Relaxed structures: HgSnS

One point defect at a time was put into HgSnS: S vacancy; Hg-on-Sn antisite; S interstitial. The perfect cell has 36 atoms. Its lattice was held, and the atoms relaxed.

HgSnS (P-1), relaxed in PBEsol:
{"group": "P-1", "cell": {"a": 3.967, "b": 6.296, "c": 6.829, "alpha": 113.79, "beta": 90.0, "gamma": 90.0}, "sites": [["Hg", "2i", 0.2502, 0.9284, 0.6261], ["S", "2i", 0.2502, 0.5018, 0.2263], ["Sn", "2i", 0.2491, 0.758, 0.0001]]}

A neutral S vacancy in HgSnS (P-1), 36-atom cell, relaxed in PBEsol:
35
Lattice="6.2954 7.9336 0.0837 2.838 -7.9336 -6.2117 -3.4573 7.9336 -6.2954" pbc="T T T"
S 1.975 4.978 -10.987
S 1.923 0.986 -10.904
Hg 5.238 2.941 -10.132
Hg 5.037 6.882 -10.055
Hg -1.218 3.074 -9.89
Hg 3.719 0.815 -8.581
Hg 3.519 4.843 -8.523
Hg 3.386 8.855 -8.519
S 0.32 -1.095 -7.673
S 0.264 6.999 -7.627
S 6.711 2.972 -7.502
Sn 1.066 1.18 -6.574
Sn 1.044 4.789 -6.461
Sn 4.497 10.965 -6.41
Sn 4.33 6.882 -6.25
Sn 4.423 -1.004 -6.184
Sn 4.381 2.917 -6.248
Sn -1.934 6.989 -6.173
Sn 1.375 12.859 -6.225
Sn 1.305 -2.987 -6.106
Sn 1.318 8.916 -6.139
Sn 4.36 -4.953 -6.014
Sn 7.648 0.984 -6.023
S 5.321 8.98 -4.895
S -0.976 4.935 -4.81
S 5.284 4.913 -4.761
S 5.35 0.993 -4.713
Hg 2.124 -0.49 -4.164
Hg 2.163 6.522 -4.039
Hg 2.275 2.962 -3.95
Hg 6.931 5.426 -2.355
Hg 0.522 1.113 -2.278
Hg 0.568 4.799 -2.235
S 3.737 2.924 -1.26
S 3.867 6.966 -1.307

A neutral Hg-on-Sn antisite in HgSnS (P-1), 36-atom cell, relaxed in PBEsol:
36
Lattice="6.2954 7.9336 0.0837 2.838 -7.9336 -6.2117 -3.4573 7.9336 -6.2954" pbc="T T T"
S 1.936 0.877 -11.007
S 1.939 4.999 -11
Hg -1.135 2.996 -10.303
Hg 5.026 2.959 -10.067
Hg 5.064 7.061 -10.11
Hg 3.428 0.881 -8.57
Hg 3.428 5.08 -8.584
Hg 3.414 9.073 -8.597
S 0.272 -0.94 -7.666
S 0.289 2.986 -7.703
S 0.342 6.927 -7.669
S 6.622 3.014 -7.621
Sn 4.333 2.998 -6.332
Sn -1.898 6.924 -6.265
Sn 1.26 -2.932 -6.226
Sn 1.284 1.013 -6.246
Sn 7.583 0.986 -6.199
Sn 1.3 4.945 -6.24
Sn 4.313 6.991 -6.191
Sn 1.308 8.911 -6.186
Sn 4.359 10.912 -6.193
Sn 1.303 12.862 -6.198
Hg 4.375 -4.998 -6.138
Sn 4.372 -1.026 -6.146
S 5.305 1.036 -4.833
S -0.934 4.94 -4.836
S 5.268 4.949 -4.815
S 5.36 8.959 -4.743
Hg 2.4 2.982 -3.86
Hg 2.136 -0.892 -3.838
Hg 2.166 6.711 -3.812
Hg 6.909 4.888 -2.295
Hg 0.683 1.195 -2.223
Hg 0.639 4.701 -2.167
S 3.965 2.948 -1.377
S 3.754 6.891 -1.365

A neutral S interstitial in HgSnS (P-1), 36-atom cell, relaxed in PBEsol:
37
Lattice="6.2954 7.9336 0.0837 2.838 -7.9336 -6.2117 -3.4573 7.9336 -6.2954" pbc="T T T"
S 1.884 5.017 -10.878
S 2.048 0.893 -10.845
Hg -1.524 3.167 -10.108
Hg 5.094 7.022 -10.078
Hg 3.588 4.84 -8.67
Hg 3.365 8.998 -8.586
Hg 3.582 0.824 -8.546
S 3.528 12.77 -7.976
S 0.318 2.848 -7.769
S 0.357 -1.051 -7.74
S 0.274 6.967 -7.691
S 6.717 2.927 -7.559
Sn 4.348 2.85 -6.375
Sn 1.326 4.888 -6.402
Sn 4.299 6.879 -6.446
Sn 1.262 0.911 -6.263
Sn -1.922 6.79 -6.282
Sn 4.412 10.917 -6.296
Sn 1.282 -3.014 -6.187
Sn 4.361 -1.076 -6.196
Sn 1.327 8.872 -6.162
Sn 1.409 12.815 -6.137
Sn 7.64 0.963 -6.014
Sn 4.431 -5.008 -5.792
S -0.807 4.859 -4.874
S 5.196 4.931 -4.939
S 5.295 0.952 -4.812
S 5.281 8.774 -4.816
Hg 2.295 3.005 -4.037
Hg 2.491 -0.892 -3.904
Hg 2.208 6.621 -3.882
Hg 2.411 10.723 -3.886
Hg 5.994 6.816 -3.082
Hg 0.631 4.645 -2.173
Hg 0.766 1.382 -2.097
S 3.872 6.857 -1.293
S 3.729 2.951 -1.167
